Relaxed structures: IrAl

The amount of Sc in IrAl was varied, by putting it in place of one Ir atom in cells of 64, 32 and 16 atoms. In each cell the atoms and the lattice relaxed.

Sc substituting for Ir in IrAl (Pm-3m), 3.12% Sc, relaxed in r2SCAN (our DFT code):
{"group": "Im-3m", "cell": {"a": 12.01}, "sites": [["Al", "16f", 0.1298, 0.1298, 0.1298], ["Al", "48k", 0.1241, 0.1241, 0.375], ["Ir", "6b", 0, 0, 0.5], ["Ir", "8c", 0.25, 0.25, 0.25], ["Ir", "12d", 0, 0.25, 0.5], ["Ir", "12e", 0, 0, 0.2458], ["Ir", "24h", 0, 0.2514, 0.2514], ["Sc", "2a", 0, 0, 0]]}

Sc substituting for Ir in IrAl (Pm-3m), 3.12% Sc, relaxed in PBEsol (our DFT code):
{"group": "Im-3m", "cell": {"a": 11.993}, "sites": [["Al", "16f", 0.1294, 0.1294, 0.1294], ["Al", "48k", 0.1241, 0.1241, 0.375], ["Ir", "6b", 0, 0, 0.5], ["Ir", "8c", 0.25, 0.25, 0.25], ["Ir", "12d", 0, 0.25, 0.5], ["Ir", "12e", 0, 0, 0.246], ["Ir", "24h", 0, 0.2515, 0.2515], ["Sc", "2a", 0, 0, 0]]}

Sc substituting for Ir in IrAl (Pm-3m), 3.12% Sc, relaxed in HSE06 (our DFT code):
{"group": "Im-3m", "cell": {"a": 11.975}, "sites": [["Al", "16f", 0.1296, 0.1296, 0.1296], ["Al", "48k", 0.124, 0.124, 0.3752], ["Ir", "6b", 0, 0, 0.5], ["Ir", "8c", 0.25, 0.25, 0.25], ["Ir", "12d", 0, 0.25, 0.5], ["Ir", "12e", 0, 0, 0.2466], ["Ir", "24h", 0, 0.2513, 0.2513], ["Sc", "2a", 0, 0, 0]]}

Sc substituting for Ir in IrAl (Pm-3m), 6.25% Sc, relaxed in r2SCAN (our DFT code):
{"group": "Fm-3m", "cell": {"a": 12.052}, "sites": [["Al", "32f", 0.1233, 0.1233, 0.3767], ["Al", "32f", 0.1298, 0.1298, 0.1298], ["Ir", "4b", 0, 0, 0.5], ["Ir", "8c", 0.25, 0.25, 0.25], ["Ir", "24d", 0, 0.25, 0.25], ["Ir", "24e", 0, 0, 0.2455], ["Sc", "4a", 0, 0, 0]]}

Sc substituting for Ir in IrAl (Pm-3m), 6.25% Sc, relaxed in PBEsol (our DFT code):
{"group": "Fm-3m", "cell": {"a": 12.033}, "sites": [["Al", "32f", 0.1234, 0.1234, 0.3766], ["Al", "32f", 0.1295, 0.1295, 0.1295], ["Ir", "4b", 0, 0, 0.5], ["Ir", "8c", 0.25, 0.25, 0.25], ["Ir", "24d", 0, 0.25, 0.25], ["Ir", "24e", 0, 0, 0.2456], ["Sc", "4a", 0, 0, 0]]}

Sc substituting for Ir in IrAl (Pm-3m), 6.25% Sc, relaxed in HSE06 (our DFT code):
{"group": "Fm-3m", "cell": {"a": 12.018}, "sites": [["Al", "32f", 0.1231, 0.1231, 0.3769], ["Al", "32f", 0.1297, 0.1297, 0.1297], ["Ir", "4b", 0, 0, 0.5], ["Ir", "8c", 0.25, 0.25, 0.25], ["Ir", "24d", 0, 0.25, 0.25], ["Ir", "24e", 0, 0, 0.246], ["Sc", "4a", 0, 0, 0]]}

Sc substituting for Ir in IrAl (Pm-3m), 12.5% Sc, relaxed in r2SCAN (our DFT code):
{"group": "Pm-3m", "cell": {"a": 6.061}, "sites": [["Al", "8g", 0.2555, 0.2555, 0.2555], ["Ir", "1b", 0.5, 0.5, 0.5], ["Ir", "3c", 0, 0.5, 0.5], ["Ir", "3d", 0, 0, 0.5], ["Sc", "1a", 0, 0, 0]]}

Sc substituting for Ir in IrAl (Pm-3m), 12.5% Sc, relaxed in PBEsol (our DFT code):
{"group": "Pm-3m", "cell": {"a": 6.049}, "sites": [["Al", "8g", 0.255, 0.255, 0.255], ["Ir", "1b", 0.5, 0.5, 0.5], ["Ir", "3c", 0, 0.5, 0.5], ["Ir", "3d", 0, 0, 0.5], ["Sc", "1a", 0, 0, 0]]}

Sc substituting for Ir in IrAl (Pm-3m), 12.5% Sc, relaxed in AM05 (ABINIT):
{"group": "Pm-3m", "cell": {"a": 6.044}, "sites": [["Al", "8g", 0.2551, 0.2551, 0.2551], ["Ir", "1b", 0.5, 0.5, 0.5], ["Ir", "3c", 0, 0.5, 0.5], ["Ir", "3d", 0, 0, 0.5], ["Sc", "1a", 0, 0, 0]]}

Sc substituting for Ir in IrAl (Pm-3m), 12.5% Sc, relaxed in HSE06 (our DFT code):
{"group": "Pm-3m", "cell": {"a": 6.046}, "sites": [["Al", "8g", 0.2553, 0.2553, 0.2553], ["Ir", "1b", 0.5, 0.5, 0.5], ["Ir", "3c", 0, 0.5, 0.5], ["Ir", "3d", 0, 0, 0.5], ["Sc", "1a", 0, 0, 0]]}
